Relaxed structures: InSb

One point defect at a time was put into InSb: In vacancy; H interstitial. The perfect cell has 32 atoms. Its lattice was held, and the atoms relaxed.

A neutral In vacancy in InSb (F-43m), 32-atom cell, relaxed in PBEsol (VASP):
{"group": "I-43m", "cell": {"a": 13.041}, "sites": [["In", "6b", 0, 0, 0.5], ["In", "24g", 0.0064, 0.2426, 0.2426], ["Sb", "8c", 0.1028, 0.1028, 0.1028], ["Sb", "24g", 0.1268, 0.3732, 0.3732]]}

A neutral H interstitial in InSb (F-43m), 32-atom cell, relaxed in PBEsol (VASP):
33
Lattice="-6.5204 -6.5204 6.5204 -6.5204 6.5204 -6.5204 -6.5204 -6.5204 -6.5204" pbc="T T T"
Sb -14.701 -1.663 -8.213
In -9.757 -3.261 -6.552
Sb -11.407 -8.121 -4.905
Sb -14.627 -4.864 -4.934
Sb -8.136 -4.887 -4.919
Sb -11.349 -1.663 -4.86
Sb -8.122 1.633 -4.905
In -16.202 -6.57 -3.359
In -6.567 -3.158 -3.363
In -13.009 -9.76 -3.262
In -9.78 -6.491 -3.282
In -13.026 -3.259 -3.262
In -9.759 0.029 -3.261
In -3.262 0.013 -3.258
In -6.489 3.26 -3.283
Sb -4.572 -4.572 -1.948
Sb -11.392 -4.871 -1.65
Sb -14.64 -8.138 -1.634
Sb -8.135 -1.6 -1.633
Sb -4.873 1.648 -1.647
H -5.623 -5.612 -0.898
In -13.007 -13.007 -0.026
In -9.779 -9.78 -0.015
In -13.015 -6.487 -0.034
In -9.779 -3.24 -0.031
In -3.158 -3.158 0.046
In -6.49 0.027 -0.03
In -6.743 -6.742 0.223
Sb -11.384 -8.103 1.582
Sb -11.407 -1.617 1.599
Sb -8.185 -4.83 1.664
Sb -8.102 -8.103 4.863
Sb -4.87 -4.871 4.871
